Relaxed structures: V3PdCu3Mg

Biaxial strain was applied to V3PdCu3Mg in the (001) plane. Positive strain is tensile. Indices refer to the conventional cell of the ordered crystal (P4mm). The atoms and the rest of the lattice relaxed, so that the only stress is the imposed one.

V3PdCu3Mg (P4mm), -2.4% biaxial strain in the (001) plane, relaxed in PBEsol (VASP):
{"group": "P4mm", "cell": {"a": 3.675, "c": 7.7}, "sites": [["Cu", "1b", 0.5, 0.5, 0.4916], ["Cu", "2c", 0, 0.5, 0.2572], ["Mg", "1a", 0, 0, 0.0227], ["Pd", "1a", 0, 0, 0.4975], ["V", "1b", 0.5, 0.5, 0.9792], ["V", "2c", 0, 0.5, 0.7472]]}

V3PdCu3Mg (P4mm), -1.2% biaxial strain in the (001) plane, relaxed in PBEsol (VASP):
{"group": "P4mm", "cell": {"a": 3.721, "c": 7.588}, "sites": [["Cu", "1b", 0.5, 0.5, 0.4915], ["Cu", "2c", 0, 0.5, 0.2574], ["Mg", "1a", 0, 0, 0.0228], ["Pd", "1a", 0, 0, 0.4976], ["V", "1b", 0.5, 0.5, 0.9796], ["V", "2c", 0, 0.5, 0.747]]}

V3PdCu3Mg (P4mm), +1.2% biaxial strain in the (001) plane, relaxed in PBEsol (VASP):
{"group": "P4mm", "cell": {"a": 3.811, "c": 7.35}, "sites": [["Cu", "1b", 0.5, 0.5, 0.4905], ["Cu", "2c", 0, 0.5, 0.2577], ["Mg", "1a", 0, 0, 0.0235], ["Pd", "1a", 0, 0, 0.4984], ["V", "1b", 0.5, 0.5, 0.9794], ["V", "2c", 0, 0.5, 0.7464]]}

V3PdCu3Mg (P4mm), +2.4% biaxial strain in the (001) plane, relaxed in PBEsol (VASP):
{"group": "P4mm", "cell": {"a": 3.856, "c": 7.218}, "sites": [["Cu", "1b", 0.5, 0.5, 0.4897], ["Cu", "2c", 0, 0.5, 0.2578], ["Mg", "1a", 0, 0, 0.024], ["Pd", "1a", 0, 0, 0.499], ["V", "1b", 0.5, 0.5, 0.9793], ["V", "2c", 0, 0.5, 0.7462]]}

V3PdCu3Mg (P4mm), +2.4% biaxial strain in the (001) plane, other dimensions held, relaxed in PBEsol (VASP):
{"group": "P4mm", "cell": {"a": 3.856, "c": 7.473}, "sites": [["Cu", "1b", 0.5, 0.5, 0.4915], ["Cu", "2c", 0, 0.5, 0.2603], ["Mg", "1a", 0, 0, 0.0239], ["Pd", "1a", 0, 0, 0.5009], ["V", "1b", 0.5, 0.5, 0.9731], ["V", "2c", 0, 0.5, 0.7451]]}
